Relaxed structures: HfPtGe

A uniaxial stress strained HfPtGe along [001]. Positive strain is tensile. Indices refer to the conventional cell of the ordered crystal (F-43m). The atoms and the rest of the lattice relaxed, so that the only stress is the imposed one.

HfPtGe (F-43m), +0.8% uniaxial strain along [001], relaxed in PBEsol (Quantum ESPRESSO):
{"group": "I-4m2", "cell": {"a": 4.31, "c": 6.161}, "sites": [["Ge", "2a", 0, 0, 0], ["Hf", "2b", 0, 0, 0.5], ["Pt", "2c", 0, 0.5, 0.25]]}

HfPtGe (F-43m), +0.8% uniaxial strain along [001], relaxed in r2SCAN (VASP):
{"group": "I-4m2", "cell": {"a": 4.321, "c": 6.178}, "sites": [["Ge", "2a", 0, 0, 0], ["Hf", "2b", 0, 0, 0.5], ["Pt", "2c", 0, 0.5, 0.25]]}

HfPtGe (F-43m), +1.6% uniaxial strain along [001], relaxed in PBEsol (Quantum ESPRESSO):
{"group": "I-4m2", "cell": {"a": 4.297, "c": 6.21}, "sites": [["Ge", "2a", 0, 0, 0], ["Hf", "2b", 0, 0, 0.5], ["Pt", "2c", 0, 0.5, 0.25]]}

HfPtGe (F-43m), +1.6% uniaxial strain along [001], relaxed in r2SCAN (VASP):
{"group": "I-4m2", "cell": {"a": 4.308, "c": 6.227}, "sites": [["Ge", "2a", 0, 0, 0], ["Hf", "2b", 0, 0, 0.5], ["Pt", "2c", 0, 0.5, 0.25]]}

HfPtGe (F-43m), +2.4% uniaxial strain along [001], relaxed in PBEsol (Quantum ESPRESSO):
{"group": "I-4m2", "cell": {"a": 4.285, "c": 6.259}, "sites": [["Ge", "2a", 0, 0, 0], ["Hf", "2b", 0, 0, 0.5], ["Pt", "2c", 0, 0.5, 0.25]]}

HfPtGe (F-43m), +2.4% uniaxial strain along [001], other dimensions held, relaxed in PBEsol (Quantum ESPRESSO):
{"group": "I-4m2", "cell": {"a": 4.322, "c": 6.259}, "sites": [["Ge", "2a", 0, 0, 0], ["Hf", "2b", 0, 0, 0.5], ["Pt", "2c", 0, 0.5, 0.25]]}

HfPtGe (F-43m), +2.4% uniaxial strain along [001], other dimensions held, relaxed in r2SCAN (VASP):
{"group": "I-4m2", "cell": {"a": 4.334, "c": 6.276}, "sites": [["Ge", "2a", 0, 0, 0], ["Hf", "2b", 0, 0, 0.5], ["Pt", "2c", 0, 0.5, 0.25]]}
